Relaxed structures: MgCd6SeTe6

In MgCd6SeTe6, every Mg atom was replaced by Be or Hg. Each began in the structure of MgCd6SeTe6, and the atoms and the lattice relaxed within its symmetry.

MgCd6SeTe6 (R3m), relaxed in PBEsol (our DFT code):
{"group": "R3m", "cell": {"a": 4.54, "c": 77.703}, "sites": [["Cd", "3a", 0, 0, 0.1428], ["Cd", "3a", 0, 0, 0.2888], ["Cd", "3a", 0, 0, 0.4275], ["Cd", "3a", 0, 0, 0.5733], ["Cd", "3a", 0, 0, 0.7122], ["Cd", "3a", 0, 0, 0.8581], ["Mg", "3a", 0, 0, 0.9971], ["Se", "3a", 0, 0, 0.3228], ["Te", "3a", 0, 0, 0.033], ["Te", "3a", 0, 0, 0.1789], ["Te", "3a", 0, 0, 0.4636], ["Te", "3a", 0, 0, 0.6095], ["Te", "3a", 0, 0, 0.7483], ["Te", "3a", 0, 0, 0.8942]]}

MgCd6SeTe6 (R3m), relaxed in r2SCAN0 (our DFT code):
{"group": "R3m", "cell": {"a": 4.56, "c": 78.257}, "sites": [["Cd", "3a", 0, 0, 0.1428], ["Cd", "3a", 0, 0, 0.2888], ["Cd", "3a", 0, 0, 0.4275], ["Cd", "3a", 0, 0, 0.5734], ["Cd", "3a", 0, 0, 0.7122], ["Cd", "3a", 0, 0, 0.8581], ["Mg", "3a", 0, 0, 0.9973], ["Se", "3a", 0, 0, 0.3227], ["Te", "3a", 0, 0, 0.0329], ["Te", "3a", 0, 0, 0.1789], ["Te", "3a", 0, 0, 0.4636], ["Te", "3a", 0, 0, 0.6095], ["Te", "3a", 0, 0, 0.7483], ["Te", "3a", 0, 0, 0.8942]]}

MgCd6SeTe6 (R3m), relaxed in LDA (CP2K):
{"group": "R3m", "cell": {"a": 4.517, "c": 77.252}, "sites": [["Cd", "3a", 0, 0, 0.1428], ["Cd", "3a", 0, 0, 0.2887], ["Cd", "3a", 0, 0, 0.4275], ["Cd", "3a", 0, 0, 0.5733], ["Cd", "3a", 0, 0, 0.7123], ["Cd", "3a", 0, 0, 0.858], ["Mg", "3a", 0, 0, 0.9971], ["Se", "3a", 0, 0, 0.3226], ["Te", "3a", 0, 0, 0.0331], ["Te", "3a", 0, 0, 0.1789], ["Te", "3a", 0, 0, 0.4637], ["Te", "3a", 0, 0, 0.6094], ["Te", "3a", 0, 0, 0.7484], ["Te", "3a", 0, 0, 0.8942]]}

BeCd6SeTe6 (R3m), unstable to distortion according to a learned potential, relaxed in PBEsol (our DFT code):
{"group": "R3m", "cell": {"a": 4.467, "c": 77.112}, "sites": [["Be", "3a", 0, 0, 0.0013], ["Cd", "3a", 0, 0, 0.1413], ["Cd", "3a", 0, 0, 0.2903], ["Cd", "3a", 0, 0, 0.4249], ["Cd", "3a", 0, 0, 0.574], ["Cd", "3a", 0, 0, 0.7085], ["Cd", "3a", 0, 0, 0.8576], ["Se", "3a", 0, 0, 0.6744], ["Te", "3a", 0, 0, 0.1051], ["Te", "3a", 0, 0, 0.2542], ["Te", "3a", 0, 0, 0.3888], ["Te", "3a", 0, 0, 0.5378], ["Te", "3a", 0, 0, 0.8215], ["Te", "3a", 0, 0, 0.9703]]}

BeCd6SeTe6 (R3m), unstable to distortion according to a learned potential, relaxed in r2SCAN0 (our DFT code):
{"group": "R3m", "cell": {"a": 4.492, "c": 77.605}, "sites": [["Be", "3a", 0, 0, 0.001], ["Cd", "3a", 0, 0, 0.1413], ["Cd", "3a", 0, 0, 0.2903], ["Cd", "3a", 0, 0, 0.425], ["Cd", "3a", 0, 0, 0.5739], ["Cd", "3a", 0, 0, 0.7087], ["Cd", "3a", 0, 0, 0.8576], ["Se", "3a", 0, 0, 0.6746], ["Te", "3a", 0, 0, 0.1052], ["Te", "3a", 0, 0, 0.2541], ["Te", "3a", 0, 0, 0.3889], ["Te", "3a", 0, 0, 0.5378], ["Te", "3a", 0, 0, 0.8215], ["Te", "3a", 0, 0, 0.9702]]}

BeCd6SeTe6 (R3m), unstable to distortion according to a learned potential, relaxed in HSE06 (our DFT code):
{"group": "R3m", "cell": {"a": 4.515, "c": 77.918}, "sites": [["Be", "3a", 0, 0, 0.0009], ["Cd", "3a", 0, 0, 0.1413], ["Cd", "3a", 0, 0, 0.2903], ["Cd", "3a", 0, 0, 0.425], ["Cd", "3a", 0, 0, 0.574], ["Cd", "3a", 0, 0, 0.7086], ["Cd", "3a", 0, 0, 0.8577], ["Se", "3a", 0, 0, 0.6745], ["Te", "3a", 0, 0, 0.1051], ["Te", "3a", 0, 0, 0.2542], ["Te", "3a", 0, 0, 0.3888], ["Te", "3a", 0, 0, 0.5378], ["Te", "3a", 0, 0, 0.8215], ["Te", "3a", 0, 0, 0.9702]]}

HgCd6SeTe6 (R3m), relaxed in PBEsol (our DFT code):
{"group": "R3m", "cell": {"a": 4.556, "c": 77.937}, "sites": [["Cd", "3a", 0, 0, 0.1429], ["Cd", "3a", 0, 0, 0.2878], ["Cd", "3a", 0, 0, 0.4279], ["Cd", "3a", 0, 0, 0.5729], ["Cd", "3a", 0, 0, 0.7128], ["Cd", "3a", 0, 0, 0.8579], ["Hg", "3a", 0, 0, 0.9977], ["Se", "3a", 0, 0, 0.3216], ["Te", "3a", 0, 0, 0.0339], ["Te", "3a", 0, 0, 0.1789], ["Te", "3a", 0, 0, 0.4639], ["Te", "3a", 0, 0, 0.6089], ["Te", "3a", 0, 0, 0.7489], ["Te", "3a", 0, 0, 0.8939]]}

HgCd6SeTe6 (R3m), relaxed in r2SCAN0 (our DFT code):
{"group": "R3m", "cell": {"a": 4.576, "c": 78.466}, "sites": [["Cd", "3a", 0, 0, 0.142], ["Cd", "3a", 0, 0, 0.2872], ["Cd", "3a", 0, 0, 0.427], ["Cd", "3a", 0, 0, 0.5722], ["Cd", "3a", 0, 0, 0.7121], ["Cd", "3a", 0, 0, 0.8571], ["Hg", "3a", 0, 0, 0.0021], ["Se", "3a", 0, 0, 0.6783], ["Te", "3a", 0, 0, 0.1061], ["Te", "3a", 0, 0, 0.2513], ["Te", "3a", 0, 0, 0.391], ["Te", "3a", 0, 0, 0.5362], ["Te", "3a", 0, 0, 0.8211], ["Te", "3a", 0, 0, 0.9662]]}

HgCd6SeTe6 (R3m), relaxed in HSE06 (our DFT code):
{"group": "R3m", "cell": {"a": 4.603, "c": 78.872}, "sites": [["Cd", "3a", 0, 0, 0.1429], ["Cd", "3a", 0, 0, 0.2879], ["Cd", "3a", 0, 0, 0.4279], ["Cd", "3a", 0, 0, 0.5729], ["Cd", "3a", 0, 0, 0.7128], ["Cd", "3a", 0, 0, 0.8579], ["Hg", "3a", 0, 0, 0.9979], ["Se", "3a", 0, 0, 0.3216], ["Te", "3a", 0, 0, 0.0339], ["Te", "3a", 0, 0, 0.1789], ["Te", "3a", 0, 0, 0.4638], ["Te", "3a", 0, 0, 0.6089], ["Te", "3a", 0, 0, 0.7488], ["Te", "3a", 0, 0, 0.8939]]}

HgCd6SeTe6 (R3m), relaxed in LDA (CP2K):
{"group": "R3m", "cell": {"a": 4.528, "c": 77.452}, "sites": [["Cd", "3a", 0, 0, 0.142], ["Cd", "3a", 0, 0, 0.2872], ["Cd", "3a", 0, 0, 0.427], ["Cd", "3a", 0, 0, 0.5721], ["Cd", "3a", 0, 0, 0.7121], ["Cd", "3a", 0, 0, 0.8571], ["Hg", "3a", 0, 0, 0.0025], ["Se", "3a", 0, 0, 0.6783], ["Te", "3a", 0, 0, 0.1061], ["Te", "3a", 0, 0, 0.2512], ["Te", "3a", 0, 0, 0.391], ["Te", "3a", 0, 0, 0.5361], ["Te", "3a", 0, 0, 0.8211], ["Te", "3a", 0, 0, 0.9662]]}
